Relaxed structures: Sn3Ge4Si3

One point defect at a time was put into Sn3Ge4Si3: Si vacancy (next to 1 Ge and 3 Si); Ge-on-Si antisite (next to 1 Ge and 3 Si). The perfect cell has 30 atoms. Its lattice was held, and the atoms relaxed.

Sn3Ge4Si3 (Cm), relaxed in r2SCAN (VASP):
{"group": "Cm", "cell": {"a": 7.192, "b": 4.152, "c": 17.18, "beta": 98.02}, "sites": [["Ge", "2a", 0.0016, 0, 0.0055], ["Ge", "2a", 0.0493, 0, 0.1485], ["Ge", "2a", 0.251, 0, 0.7527], ["Ge", "2a", 0.3466, 0.5, 0.5395], ["Si", "2a", 0.0984, 0.5, 0.7947], ["Si", "2a", 0.2997, 0.5, 0.3988], ["Si", "2a", 0.4533, 0, 0.3595], ["Sn", "2a", 0.1491, 0.5, 0.9476], ["Sn", "2a", 0.199, 0, 0.5968], ["Sn", "2a", 0.4019, 0, 0.2064]]}

Sn3Ge4Si3 (Cm), relaxed in PBEsol (VASP):
{"group": "Cm", "cell": {"a": 7.176, "b": 4.143, "c": 17.138, "beta": 98.02}, "sites": [["Ge", "2a", 0.1536, 0, 0.4606], ["Ge", "2a", 0.249, 0.5, 0.2472], ["Ge", "2a", 0.4506, 0.5, 0.8514], ["Ge", "2a", 0.498, 0.5, 0.9946], ["Si", "2a", 0.0468, 0.5, 0.6402], ["Si", "2a", 0.2006, 0, 0.6015], ["Si", "2a", 0.4018, 0, 0.2055], ["Sn", "2a", 0.0979, 0.5, 0.7933], ["Sn", "2a", 0.3012, 0.5, 0.4031], ["Sn", "2a", 0.3506, 0, 0.0527]]}

A neutral Si vacancy (next to 1 Ge and 3 Si) in Sn3Ge4Si3 (Cm), 30-atom cell, relaxed in r2SCAN (VASP):
29
Lattice="0 7.1916 0 -6.2281 -3.5958 0 -2.076 1.1986 17.0119" pbc="T T T"
Ge -4.157 0.006 0.181
Ge -6.236 3.597 0.181
Ge -2.086 3.602 0.155
Ge -4.131 -0.013 2.636
Ge -6.206 3.584 2.636
Ge -2.038 3.574 2.617
Sn -4.115 2.394 3.628
Sn -2.054 5.963 3.628
Sn -6.184 -1.224 3.671
Si -6.159 -1.238 6.322
Si -4.059 2.306 6.254
Si -1.951 5.958 6.254
Si -2.002 1.139 6.955
Si -6.139 1.164 6.955
Ge -4.002 4.708 7.087
Ge -2.143 1.187 9.38
Ge -6.252 1.263 9.38
Sn -2.54 3.864 9.94
Sn -4.243 -0.408 10.133
Sn -5.92 3.878 10.133
Ge -2.177 3.654 12.735
Ge -4.211 0.015 12.821
Ge -6.27 3.639 12.821
Si -6.3 -1.157 13.537
Si -4.207 2.43 13.542
Si -2.132 6.024 13.542
Sn -6.258 -1.181 16.169
Sn -4.16 2.397 16.173
Sn -2.08 6 16.173

A neutral Si vacancy (next to 1 Ge and 3 Si) in Sn3Ge4Si3 (Cm), 30-atom cell, relaxed in PBEsol (VASP):
29
Lattice="0 7.176 0 -6.2146 -3.588 0 -2.0715 1.196 16.97" pbc="T T T"
Ge -2.077 3.591 0.143
Ge -4.145 0.004 0.178
Ge -6.219 3.587 0.178
Ge -4.141 0.006 2.637
Ge -6.218 3.583 2.637
Ge -2.064 3.584 2.607
Sn -6.205 -1.201 3.65
Sn -4.133 2.408 3.653
Sn -2.08 5.963 3.653
Si -6.238 -1.182 6.277
Si -4.141 2.367 6.284
Si -2.048 5.991 6.284
Si -6.213 1.193 6.941
Si -2.068 1.196 6.941
Ge -4.149 4.787 7.14
Ge -6.215 1.215 9.377
Ge -2.088 1.187 9.377
Sn -4.167 -0.493 10.028
Sn -2.49 3.83 10.019
Sn -5.8 3.855 10.028
Ge -4.136 -0.035 12.749
Ge -6.181 3.599 12.749
Ge -2.086 3.596 12.731
Si -6.216 -1.195 13.489
Si -4.13 2.381 13.484
Si -2.055 5.975 13.484
Sn -6.232 -1.186 16.114
Sn -4.147 2.381 16.114
Sn -2.064 5.989 16.114

A neutral Ge-on-Si antisite (next to 1 Ge and 3 Si) in Sn3Ge4Si3 (Cm), 30-atom cell, relaxed in r2SCAN (VASP):
30
Lattice="0 7.1916 0 -6.2281 -3.5958 0 -2.076 1.1986 17.0119" pbc="T T T"
Ge -4.153 -0.002 0.088
Ge -6.227 3.598 0.088
Ge -2.079 3.598 0.093
Ge -4.151 -0.005 2.518
Ge -6.224 3.597 2.518
Ge -2.079 3.597 2.523
Sn -6.232 -1.196 3.501
Sn -4.152 2.39 3.501
Sn -2.07 5.997 3.501
Si -6.265 -1.177 6.101
Si -4.152 2.355 6.101
Si -2.039 6.014 6.101
Si -6.229 1.199 6.782
Si -2.076 1.199 6.782
Ge -4.153 4.795 6.78
Ge -6.229 1.199 9.177
Ge -2.076 1.199 9.177
Ge -4.153 4.795 9.225
Sn -4.153 0.009 10.163
Sn -6.237 3.592 10.163
Sn -2.07 3.592 10.163
Ge -4.151 0.004 12.813
Ge -6.231 3.593 12.813
Ge -2.072 3.593 12.812
Si -6.225 -1.2 13.521
Si -4.151 2.399 13.526
Si -2.077 5.991 13.526
Sn -6.227 -1.199 16.117
Sn -4.153 2.399 16.124
Sn -2.078 5.992 16.124

A neutral Ge-on-Si antisite (next to 1 Ge and 3 Si) in Sn3Ge4Si3 (Cm), 30-atom cell, relaxed in PBEsol (VASP):
30
Lattice="0 7.176 0 -6.2146 -3.588 0 -2.0715 1.196 16.97" pbc="T T T"
Ge -4.145 -0.003 0.086
Ge -6.213 3.591 0.086
Ge -2.076 3.591 0.092
Ge -4.144 -0.005 2.514
Ge -6.211 3.591 2.514
Ge -2.077 3.591 2.519
Sn -6.221 -1.192 3.499
Sn -4.145 2.385 3.499
Sn -2.066 5.985 3.499
Si -6.249 -1.176 6.091
Si -4.143 2.35 6.091
Si -2.035 6.001 6.091
Si -6.214 1.196 6.76
Si -2.071 1.196 6.76
Ge -4.142 4.784 6.76
Ge -6.214 1.195 9.152
Ge -2.07 1.196 9.152
Ge -4.141 4.783 9.202
Sn -4.142 0.009 10.14
Sn -6.222 3.583 10.14
Sn -2.063 3.583 10.141
Ge -4.142 0.005 12.782
Ge -6.218 3.585 12.782
Ge -2.068 3.586 12.782
Si -6.212 -1.198 13.482
Si -4.143 2.394 13.489
Si -2.073 5.978 13.489
Sn -6.214 -1.197 16.07
Sn -4.144 2.395 16.079
Sn -2.074 5.98 16.079
